Relaxed structures: LaY2In3

In LaY2In3, one In atom in 12 (14-fold site) was replaced by Al, Ge or Hg. All runs used one cell of 24 atoms, in which the atoms and the lattice relaxed.

Al substituting for In (14-fold site) in LaY2In3 (P4/mmm), 1 in 12, relaxed in r2SCAN (VASP):
{"group": "I4/mmm", "cell": {"a": 7.584, "c": 23.065}, "sites": [["Al", "2b", 0, 0, 0.5], ["In", "2a", 0, 0, 0], ["In", "4c", 0, 0.5, 0], ["In", "4e", 0, 0, 0.1565], ["In", "4e", 0, 0, 0.3419], ["In", "8g", 0, 0.5, 0.1576], ["La", "8f", 0.25, 0.25, 0.25], ["Y", "16m", 0.2472, 0.2472, 0.4215]]}

Al substituting for In (14-fold site) in LaY2In3 (P4/mmm), 1 in 12, relaxed in PBEsol (VASP):
{"group": "I4/mmm", "cell": {"a": 7.469, "c": 22.806}, "sites": [["Al", "2b", 0, 0, 0.5], ["In", "2a", 0, 0, 0], ["In", "4c", 0, 0.5, 0], ["In", "4e", 0, 0, 0.157], ["In", "4e", 0, 0, 0.3415], ["In", "8g", 0, 0.5, 0.158], ["La", "8f", 0.25, 0.25, 0.25], ["Y", "16m", 0.2474, 0.2474, 0.4213]]}

Ge substituting for In (14-fold site) in LaY2In3 (P4/mmm), 1 in 12, relaxed in r2SCAN (VASP):
{"group": "I4/mmm", "cell": {"a": 7.583, "c": 23.041}, "sites": [["Ge", "2b", 0, 0, 0.5], ["In", "2a", 0, 0, 0], ["In", "4c", 0, 0.5, 0], ["In", "4e", 0, 0, 0.1539], ["In", "4e", 0, 0, 0.3377], ["In", "8g", 0, 0.5, 0.1572], ["La", "8f", 0.25, 0.25, 0.25], ["Y", "16m", 0.243, 0.243, 0.4221]]}

Ge substituting for In (14-fold site) in LaY2In3 (P4/mmm), 1 in 12, relaxed in PBEsol (VASP):
{"group": "I4/mmm", "cell": {"a": 7.448, "c": 22.868}, "sites": [["Ge", "2b", 0, 0, 0.5], ["In", "2a", 0, 0, 0], ["In", "4c", 0, 0.5, 0], ["In", "4e", 0, 0, 0.1549], ["In", "4e", 0, 0, 0.3378], ["In", "8g", 0, 0.5, 0.1578], ["La", "8f", 0.25, 0.25, 0.25], ["Y", "16m", 0.2435, 0.2435, 0.4219]]}

Hg substituting for In (14-fold site) in LaY2In3 (P4/mmm), 1 in 12, relaxed in r2SCAN (VASP):
{"group": "I4/mmm", "cell": {"a": 7.58, "c": 23.237}, "sites": [["Hg", "2b", 0, 0, 0.5], ["In", "2a", 0, 0, 0], ["In", "4c", 0, 0.5, 0], ["In", "4e", 0, 0, 0.1566], ["In", "4e", 0, 0, 0.3418], ["In", "8g", 0, 0.5, 0.1577], ["La", "8f", 0.25, 0.25, 0.25], ["Y", "16m", 0.2478, 0.2478, 0.4212]]}

Hg substituting for In (14-fold site) in LaY2In3 (P4/mmm), 1 in 12, relaxed in PBEsol (VASP):
{"group": "I4/mmm", "cell": {"a": 7.461, "c": 23.0}, "sites": [["Hg", "2b", 0, 0, 0.5], ["In", "2a", 0, 0, 0], ["In", "4c", 0, 0.5, 0], ["In", "4e", 0, 0, 0.1572], ["In", "4e", 0, 0, 0.3415], ["In", "8g", 0, 0.5, 0.1581], ["La", "8f", 0.25, 0.25, 0.25], ["Y", "16m", 0.2479, 0.2479, 0.421]]}
